Relaxed structures: Sr2Mg6Zn3

Films of Sr2Mg6Zn3 with (10-10) faces were cut to different thicknesses. Each has the bulk's composition, and bare surfaces. Indices refer to the conventional cell of the ordered crystal (P-62m). The in-plane lattice was held at the bulk's, and all atoms relaxed.

Sr2Mg6Zn3 (P-62m), relaxed in PBEsol:
{"group": "P-62m", "cell": {"a": 8.503, "c": 4.415}, "sites": [["Mg", "3f", 0, 0.7957, 0], ["Mg", "3g", 0, 0.2895, 0.5], ["Sr", "2c", "1/3", "2/3", 0], ["Zn", "3g", 0, 0.6134, 0.5]]}

The (10-10) surface of Sr2Mg6Zn3 (P-62m), 7.4 Å film, relaxed in r2SCAN:
11
Lattice="4.4483 0 0 0 8.5757 0 0 0 18.707" pbc="T T F"
Zn 2.224 2.492 6.669
Sr 0 0.006 6.987
Mg 2.224 5.494 7.404
Mg 0 3.511 7.761
Mg 2.224 1.843 9.353
Mg 0 6.087 9.353
Zn 2.224 7.654 9.353
Mg 0 3.511 10.946
Mg 2.224 5.494 11.302
Sr 0 0.006 11.72
Zn 2.224 2.492 12.038

The (10-10) surface of Sr2Mg6Zn3 (P-62m), 7.4 Å film, relaxed in PBEsol:
11
Lattice="4.4172 0 0 0 8.5016 0 0 0 18.707" pbc="T T F"
Zn 2.209 2.454 6.637
Sr 0 0.004 7.025
Mg 2.209 5.471 7.348
Mg 0 3.472 7.759
Mg 2.209 1.844 9.353
Mg 0 6.015 9.353
Zn 2.209 7.597 9.353
Mg 0 3.472 10.948
Mg 2.209 5.471 11.359
Sr 0 0.004 11.682
Zn 2.209 2.454 12.07

The (10-10) surface of Sr2Mg6Zn3 (P-62m), 14.7 Å film, relaxed in r2SCAN:
22
Lattice="4.4483 0 0 0 8.5757 0 0 0 26.0692" pbc="T T F"
Zn 2.224 2.455 6.636
Sr 0 0.002 7.001
Mg 2.224 5.411 7.522
Mg 0 3.463 7.654
Zn 2.224 7.641 9.305
Mg 2.224 1.831 9.389
Mg 0 6.084 9.4
Mg 0 3.442 10.748
Mg 2.224 5.562 11.483
Sr 0 0.033 11.861
Zn 2.224 2.668 12.179
Zn 2.224 6.956 13.89
Sr 0 4.321 14.208
Mg 2.224 1.274 14.586
Mg 0 7.729 15.322
Mg 0 1.796 16.669
Mg 2.224 6.119 16.68
Zn 2.224 3.354 16.764
Mg 0 7.751 18.416
Mg 2.224 1.123 18.547
Sr 0 4.29 19.068
Zn 2.224 6.742 19.433

The (10-10) surface of Sr2Mg6Zn3 (P-62m), 14.7 Å film, relaxed in PBEsol:
22
Lattice="4.4172 0 0 0 8.5016 0 0 0 26.0692" pbc="T T F"
Zn 2.209 2.433 6.664
Sr 0 0.021 7.068
Mg 2.209 5.424 7.457
Mg 0 3.445 7.717
Zn 2.209 7.58 9.335
Mg 2.209 1.813 9.426
Mg 0 6.014 9.415
Mg 0 3.392 10.792
Mg 2.209 5.497 11.496
Sr 0 0.011 11.858
Zn 2.209 2.626 12.206
Zn 2.209 6.877 13.863
Sr 0 4.262 14.212
Mg 2.209 1.246 14.573
Mg 0 7.643 15.277
Mg 2.209 6.064 16.644
Mg 0 1.763 16.654
Zn 2.209 3.33 16.734
Mg 0 7.696 18.352
Mg 2.209 1.174 18.613
Sr 0 4.272 19.001
Zn 2.209 6.684 19.405

The (10-10) surface of Sr2Mg6Zn3 (P-62m), 22.1 Å film, relaxed in r2SCAN:
33
Lattice="4.4483 0 0 0 8.5757 0 0 0 33.4315" pbc="T T F"
Zn 2.224 2.434 6.624
Sr 0 8.55 6.981
Mg 2.224 5.395 7.491
Mg 0 3.446 7.645
Zn 2.224 7.616 9.294
Mg 2.224 1.815 9.37
Mg 0 6.064 9.378
Mg 0 3.436 10.745
Mg 2.224 5.553 11.47
Sr 0 0.036 11.804
Zn 2.224 2.672 12.178
Zn 2.224 6.95 13.869
Sr 0 4.311 14.22
Mg 2.224 1.266 14.578
Mg 0 7.728 15.212
Mg 0 1.78 16.716
Zn 2.224 3.337 16.716
Mg 2.224 6.122 16.716
Mg 0 7.728 18.219
Mg 2.224 1.266 18.854
Sr 0 4.311 19.211
Zn 2.224 6.95 19.562
Zn 2.224 2.672 21.254
Sr 0 0.036 21.628
Mg 2.224 5.553 21.962
Mg 0 3.436 22.686
Mg 2.224 1.815 24.061
Mg 0 6.064 24.053
Zn 2.224 7.616 24.137
Mg 0 3.446 25.786
Mg 2.224 5.395 25.94
Sr 0 8.55 26.45
Zn 2.224 2.434 26.808

The (10-10) surface of Sr2Mg6Zn3 (P-62m), 22.1 Å film, relaxed in PBEsol:
33
Lattice="4.4172 0 0 0 8.5016 0 0 0 33.4315" pbc="T T F"
Zn 2.209 2.393 6.687
Sr 0 8.488 7.081
Mg 2.209 5.394 7.486
Mg 0 3.422 7.735
Mg 2.209 1.8 9.443
Mg 0 6.002 9.434
Zn 2.209 7.56 9.361
Mg 0 3.395 10.819
Mg 2.209 5.499 11.518
Sr 0 0.025 11.84
Zn 2.209 2.642 12.24
Zn 2.209 6.883 13.88
Sr 0 4.273 14.248
Mg 2.209 1.252 14.598
Mg 0 7.657 15.221
Mg 0 1.767 16.716
Zn 2.209 3.323 16.716
Mg 2.209 6.068 16.716
Mg 0 7.657 18.211
Mg 2.209 1.252 18.833
Sr 0 4.273 19.184
Zn 2.209 6.883 19.552
Zn 2.209 2.642 21.192
Sr 0 0.025 21.591
Mg 2.209 5.499 21.914
Mg 0 3.395 22.612
Mg 2.209 1.8 23.989
Mg 0 6.002 23.998
Zn 2.209 7.56 24.071
Mg 0 3.422 25.696
Mg 2.209 5.394 25.946
Sr 0 8.488 26.35
Zn 2.209 2.393 26.745
